Ti2SnSe6 (P-3m1)

Ti2SnSe6 was derived from Hf2SnSe6 (P-3m1; itself made from HfSe2 by substitution) by replacing Hf by Ti.

The geometry is from r2SCAN+D3(BJ) (our DFT code, 500 eV cutoff) under symmetry constraints. Values from the hybrid HSE06+D3(BJ) (our DFT code), rVV10 (our DFT code) and r2SCAN+rVV10+SOC (our DFT code) follow a separate relaxation.

Computing times, on virtual CPUs of a shared AMD EPYC server
Method | k-points | One run
r2SCAN+D3(BJ) (our DFT code) | 10×10×2 | 51 s on 1 CPU
rVV10 (our DFT code) | 10×10×2 | 31 s on 1 CPU
mTASK (VASP) | 10×10×2 | not given
r2SCAN+rVV10+SOC (our DFT code) | 10×10×2 | 56 s on 2 CPUs
HSE06+D3(BJ) (our DFT code) | 10×10×2 | 40 s on 8 CPUs
One run is the wall time to compute the 9-atom cell from scratch, at fixed geometry with those k-points, plus any analysis of its bands, orbitals and charges, which differs between methods.

HSE06+D3(BJ) (our DFT code): In tests on layered crystals, this functional made a layer's own lattice about 1% too small, and put the layers about 3% too close. The density of states is a broadened average over interpolated bands, and can be 20% or more from the value at the Fermi level itself.

The crystal is trigonal (P-3m1). Its primitive cell in extended XYZ format, in Å:
9
Lattice="-1.8243 3.1598 0 -1.8243 -3.1598 0 0 0 18.3022" pbc="T T T"
Se -1.824 1.053 1.494
Se -1.824 -1.053 16.808
Se -1.824 1.053 7.521
Se -1.824 -1.053 4.445
Se -1.824 1.053 13.858
Se -1.824 -1.053 10.781
Sn 0 0 9.151
Ti 0 0 15.334
Ti 0 0 2.968

At 0 K, r2SCAN+D3(BJ) finds no imaginary vibration at the zone centre.

Property | r2SCAN+D3(BJ) | HSE06+D3(BJ) | rVV10 | r2SCAN+rVV10+SOC
Band gap (eV) | 0.02 | 0.22 | 0.00 | 0.00
Formation energy (eV/atom) | −0.986 | −0.971 | −0.787 | −0.991
Volume per atom (Å³) | 23.44 | 21.89 | 24.11 | 23.60
Bulk modulus (GPa) | n/a | 45 | 37 | n/a
Density of states at E_F (states/eV per atom) | n/a | n/a | 0.27 | 0.15
Shear modulus (GPa) | n/a | 31 | 20 | n/a
Highest phonon at Γ (cm⁻¹) | 295 | 325 | 263 | n/a

mTASK in the program VASP disagrees on the band gap, giving 0.47 eV.